Ag4AlGa3S8 (C2)

This crystal was modelled from AgGaS2 (Cc) by replacing 25% of the Ga by Al in an ordered pattern.

We optimised the atoms and lattice with plane-wave HSE06 in VASP, keeping the symmetry. For comparison we relaxed it with r2SCAN (VASP) and the machine-learned potential PET-OMAD-S.

Computing times, on virtual CPUs of a shared Intel Xeon server
Method | k-points | One run
HSE06 (VASP) | 3×3×2 | 9.3 min on 16 CPUs
r2SCAN (VASP) | 4×4×3 | 6.4 min on 2 CPUs
rMS-RPBEl (VASP) | 4×4×3 | 5.3 min on 2 CPUs
sX-LDA (VASP) | 2×2×2 | 7.4 min on 6 CPUs
PET-OMAD-S | n/a | under 1 s on 1 CPU
One run is the wall time to compute the 16-atom cell from scratch, at fixed geometry with those k-points, plus any analysis of its bands, orbitals and charges, which differs between methods. Semilocal runs correct the energies, forces and stresses of HSE06 (VASP) for a coarse k-mesh, and a single run's time leaves them out.

The formation energy's elemental references include the S8 molecule. The HSE06 k-mesh is coarse, which can put its gap about 0.05 eV off.

{"space_group": "C2 (No. 5)", "abc_angstrom": [8.143, 10.434, 8.142], "angles": [90, 90, 90], "sites": [["S", "4c", 0.478, 0.4991, 0.2273], ["S", "4c", 0.0194, 0.5006, 0.2704], ["S", "4c", 0.2273, 0.7523, 0.0224], ["S", "4c", 0.2296, 0.2499, 0.519], ["Al", "2a", 0, 0.8757, 0], ["Ga", "2b", 0, 0.3753, 0.5], ["Ga", "4c", 0.2506, 0.1255, 0.7494], ["Ag", "4c", 0.2481, 0.1255, 0.247], ["Ag", "2a", 0, 0.3755, 0], ["Ag", "2b", 0, 0.8755, 0.5]]}

Property | HSE06 | r2SCAN | PET-OMAD-S
Band gap (eV) | 2.48 | 1.75 | n/a
Formation energy (eV/atom) | −0.694 | −0.709 | −0.583
Volume per atom (Å³) | 21.62 | 21.41 | 20.88
Bulk modulus (GPa) | n/a | n/a | 69
Harmonic-mean electron mass (m_e) | n/a | 0.196 | n/a

In HSE06 the gap is direct in this ordered cell; the valence edge is mainly S p and Ag d; the conduction edge is mainly S s, Ga s and Ag s.

At 0 K, PET-OMAD-S finds no imaginary vibration in a supercell of 64 atoms.